Relaxed structures: GaAlSb2

In GaAlSb2, every Al atom was replaced by B or In. Each began in the structure of GaAlSb2, and the atoms and the lattice relaxed within its symmetry.

GaBSb2 (P-4m2), relaxed in PBEsol (Quantum ESPRESSO):
{"group": "P-4m2", "cell": {"a": 3.965, "c": 5.785}, "sites": [["B", "1c", 0.5, 0.5, 0.5], ["Ga", "1a", 0, 0, 0], ["Sb", "2g", 0, 0.5, 0.2846]]}
